Relaxed structures: InGaAs2

In InGaAs2, every As atom was replaced by N, P or Sb. Each began in the structure of InGaAs2, and the atoms and the lattice relaxed within its symmetry.

InGaAs2 (R3m), relaxed in PBE+D3(BJ) (SIESTA):
{"group": "R3m", "cell": {"a": 4.197, "c": 20.633}, "sites": [["As", "3a", 0, 0, 0.0046], ["As", "3a", 0, 0, 0.4948], ["Ga", "3a", 0, 0, 0.3749], ["In", "3a", 0, 0, 0.8757]]}

InGaN2 (R3m), relaxed in PBE+D3(BJ) (SIESTA):
{"group": "R3m", "cell": {"a": 3.387, "c": 16.727}, "sites": [["Ga", "3a", 0, 0, 0.3758], ["In", "3a", 0, 0, 0.8757], ["N", "3a", 0, 0, 0.0065], ["N", "3a", 0, 0, 0.492]]}

InGaP2 (R3m), relaxed in PBE+D3(BJ) (SIESTA):
{"group": "R3m", "cell": {"a": 4.031, "c": 19.846}, "sites": [["Ga", "3a", 0, 0, 0.625], ["In", "3a", 0, 0, 0.1242], ["P", "3a", 0, 0, 0.5056], ["P", "3a", 0, 0, 0.9952]]}

InGaSb2 (R3m), relaxed in PBE+D3(BJ) (SIESTA):
{"group": "R3m", "cell": {"a": 4.505, "c": 22.14}, "sites": [["Ga", "3a", 0, 0, 0.6253], ["In", "3a", 0, 0, 0.1242], ["Sb", "3a", 0, 0, 0.5046], ["Sb", "3a", 0, 0, 0.9959]]}

InGaP2 (R3m), held on the lattice of InGaAs2, relaxed in PBE+D3(BJ) (SIESTA):
{"group": "R3m", "cell": {"a": 4.197, "c": 20.634}, "sites": [["Ga", "3a", 0, 0, 0.6244], ["In", "3a", 0, 0, 0.125], ["P", "3a", 0, 0, 0.505], ["P", "3a", 0, 0, 0.9956]]}
